Relaxed structures: SnSi7C6Ge2

One point defect at a time was put into SnSi7C6Ge2: C vacancy (site 5 of 6); Sn-on-Si antisite (site 7 of 7). The perfect cell has 32 atoms. Its lattice was held, and the atoms relaxed.

SnSi7C6Ge2 (Pm), relaxed in r2SCAN:
{"group": "Pm", "cell": {"a": 5.852, "b": 3.27, "c": 11.211, "beta": 99.3}, "sites": [["C", "1a", 0.2623, 0, 0.7277], ["C", "1a", 0.5126, 0, 0.5051], ["C", "1a", 0.7695, 0, 0.27], ["C", "1a", 0.9798, 0, 0.0084], ["C", "1b", 0.721, 0.5, 0.7278], ["C", "1b", 0.9978, 0.5, 0.5059], ["Ge", "1b", 0.2522, 0.5, 0.2538], ["Ge", "1b", 0.4913, 0.5, 0.9905], ["Si", "1a", 0.1882, 0, 0.5559], ["Si", "1a", 0.4927, 0, 0.335], ["Si", "1a", 0.722, 0, 0.0924], ["Si", "1b", 0.1379, 0.5, 0.0499], ["Si", "1b", 0.4321, 0.5, 0.7774], ["Si", "1b", 0.6884, 0.5, 0.5608], ["Si", "1b", 0.9218, 0.5, 0.3338], ["Sn", "1a", 0.9303, 0, 0.8055]]}

A neutral C vacancy (site 5 of 6) in SnSi7C6Ge2 (Pm), 32-atom cell, relaxed in r2SCAN:
31
Lattice="0 -6.54 0 -5.8516 -3.27 -0.0368 1.881 3.27 -11.0519" pbc="T T T"
C 1.695 -3.261 -10.987
C 1.695 -0.009 -10.987
Si -3.287 -4.905 -10.561
Si -3.4 -1.635 -10.43
Si 0.039 -3.236 -10.043
Si 0.039 -0.034 -10.043
Ge -2.944 -4.905 -8.3
C -0.061 -3.074 -8.222
C -0.061 -0.196 -8.222
Ge -3.419 -1.635 -8.047
Si -1.683 -3.193 -7.435
Si 0.802 -1.635 -7.438
Si -1.683 -0.077 -7.435
Si -4.774 -1.635 -6.091
C -4.874 -4.905 -5.55
C -1.855 -3.274 -5.546
C -1.855 0.004 -5.546
Si -3.772 -6.438 -5.013
Si -1.029 -4.905 -4.996
Si -3.772 -3.372 -5.013
Si -0.919 -1.635 -4.907
C -3.766 -6.533 -3.092
C -1.093 -4.905 -3.092
C -3.766 -3.277 -3.092
C -1.087 -1.635 -3.063
Si -2.895 -4.905 -2.522
Si -2.88 -1.635 -2.548
Sn -0.016 -3.275 -2.209
Sn -0.016 0.005 -2.209
Ge -2.992 -8.175 -0.187
Ge -3.089 -4.905 -0.152

A neutral C vacancy (site 5 of 6) in SnSi7C6Ge2 (Pm), 32-atom cell, relaxed in PBEsol:
31
Lattice="0 -6.4905 0 -5.8443 -3.2453 -0.0421 1.8688 3.2453 -11.0691" pbc="T T T"
C 1.677 -3.237 -11.016
C 1.677 -0.009 -11.016
Si -3.299 -4.868 -10.586
Si -3.406 -1.623 -10.467
Si 0.049 -3.22 -10.033
Si 0.049 -0.025 -10.033
Ge -2.927 -4.868 -8.319
C -0.027 -3.08 -8.207
C -0.027 -0.165 -8.207
Ge -3.454 -1.623 -8.084
Si -1.671 -3.144 -7.438
Si 0.815 -1.623 -7.425
Si -1.671 -0.101 -7.438
Si -4.812 -1.623 -6.145
C -4.878 -4.868 -5.552
C -1.87 -3.239 -5.553
C -1.87 -0.006 -5.553
Si -3.781 -6.399 -5.031
Si -1.051 -4.868 -5.004
Si -3.781 -3.337 -5.031
Si -0.926 -1.623 -4.916
C -3.776 -6.487 -3.107
C -1.099 -4.868 -3.104
C -3.776 -3.248 -3.107
C -1.089 -1.623 -3.069
Si -2.883 -1.623 -2.571
Si -2.9 -4.868 -2.548
Sn -0.016 -3.252 -2.211
Sn -0.016 0.007 -2.211
Ge -2.991 -8.113 -0.203
Ge -3.078 -4.868 -0.161

A neutral Sn-on-Si antisite (site 7 of 7) in SnSi7C6Ge2 (Pm), 32-atom cell, relaxed in r2SCAN:
32
Lattice="0 -6.54 0 -5.8516 -3.27 -0.0368 1.881 3.27 -11.0519" pbc="T T T"
C 1.663 -3.392 -11.022
C 1.663 0.122 -11.022
Si -3.274 -1.635 -10.556
Sn -3.183 -4.905 -10.476
Si 0.067 -3.282 -10.048
Si 0.067 0.012 -10.048
Ge -2.977 -1.635 -8.296
Ge -2.953 -4.905 -8.066
C 0.031 -3.272 -8.081
C 0.031 0.002 -8.081
Si 0.801 1.635 -7.364
Si -1.699 -3.226 -7.342
Si 0.776 -1.635 -7.347
Si -1.699 -0.044 -7.342
C 0.917 -4.905 -5.461
C -1.911 -3.256 -5.469
C -1.911 -0.014 -5.469
C 0.904 -1.635 -5.449
Si -3.917 -6.539 -4.939
Si -0.997 -4.905 -4.864
Si -3.917 -3.271 -4.939
Si -0.992 -1.635 -4.859
C -3.813 -6.537 -3.039
C -1.126 -4.905 -3.018
C -3.813 -3.272 -3.039
C -1.124 -1.635 -3.041
Si -2.909 -4.905 -2.479
Si -2.903 -1.635 -2.528
Sn -0.059 -3.258 -2.17
Sn -0.059 -0.012 -2.17
Ge -2.812 -1.635 -0.22
Ge -2.966 -4.905 -0.117

A neutral Sn-on-Si antisite (site 7 of 7) in SnSi7C6Ge2 (Pm), 32-atom cell, relaxed in PBEsol:
32
Lattice="0 -6.4905 0 -5.8443 -3.2453 -0.0421 1.8688 3.2453 -11.0691" pbc="T T T"
C 1.628 -3.36 -11.05
C 1.628 0.115 -11.05
Si -3.293 -1.623 -10.599
Sn -3.194 -4.868 -10.493
Si 0.067 -3.257 -10.025
Si 0.067 0.012 -10.025
Ge -2.991 -1.623 -8.338
Ge -2.949 -4.868 -8.074
C 0.035 -3.246 -8.084
C 0.035 0 -8.084
Si 0.79 1.623 -7.36
Si -1.681 -3.179 -7.33
Si 0.765 -1.623 -7.34
Si -1.681 -0.066 -7.33
C 0.914 -4.868 -5.465
C -1.922 -3.232 -5.468
C -1.922 -0.014 -5.468
C 0.902 -1.623 -5.449
Si -3.911 -6.488 -4.958
Si -3.911 -3.248 -4.958
Si -1 -4.868 -4.88
Si -0.99 -1.623 -4.87
C -3.817 -6.488 -3.055
C -3.817 -3.248 -3.055
C -1.127 -4.868 -3.034
C -1.122 -1.623 -3.048
Si -2.907 -1.623 -2.568
Si -2.91 -4.868 -2.515
Sn -0.057 -3.238 -2.177
Sn -0.057 -0.008 -2.177
Ge -2.81 -1.623 -0.248
Ge -2.966 -4.868 -0.145
